Computed properties of ZrSi4C4Sn (Cm)

ZrSi4C4Sn was modelled from GeSi4C4Sn (Cm; itself made from SiC by substitution) by replacing Ge by Pb, then replacing Pb by Zr.

Method
VASP relaxed the cell in PBEsol, with PBE PAW potentials (C, Si, Zr_sv, Sn_d), a 520 eV cutoff, Gaussian smearing of 0.1 eV.

Computing times, on virtual CPUs of a shared Intel Xeon server
Method | k-points | One run
PBEsol (VASP) | 10×10×10 | 3.3 min on 4 CPUs
r2SCAN (VASP) | 10×10×10 | 3.7 min on 8 CPUs
One run is the wall time to compute the 10-atom cell from scratch, at fixed geometry with those k-points, plus any analysis of its bands, orbitals and charges, which differs between methods.

An atom moved by 1.0 Å as the cell relaxed, so its bonds may not be those that it was built with. The cell's proportions changed by 61% as it relaxed. The formation energy's elemental references include diamond-cubic C.

Structure
data_ZrSi4C4Sn
_symmetry_space_group_name_H-M 'Cm'
_symmetry_Int_Tables_number 8
_cell_length_a 10.22
_cell_length_b 3.151
_cell_length_c 8.497
_cell_angle_alpha 90
_cell_angle_beta 91.81
_cell_angle_gamma 90
loop_
_atom_site_label
_atom_site_fract_x
_atom_site_fract_y
_atom_site_fract_z
C1 0.8987 0 0.9482
C2 0.4384 0 0.6442
C3 0.1705 0 0.7702
C4 0.6761 0 0.4477
Si1 0.1156 0 0.3417
Si2 0.3501 0 0.8334
Si3 0.083 0 0.9686
Si4 0.619 0 0.6627
Zr1 0.7585 0 0.1464
Sn1 0.8902 0 0.4869

Sn has 3 C at 2.11 to 2.20 Å.

Properties
Property | PBEsol
Formation energy (eV/atom) | 0.142
Volume per atom (Å³) | 13.68

It has no band gap in PBEsol. The machine-learned potential SevenNet-0 has no result, as it relaxes the crystal to another structure.

Stability
In PBEsol it is unstable against its elements.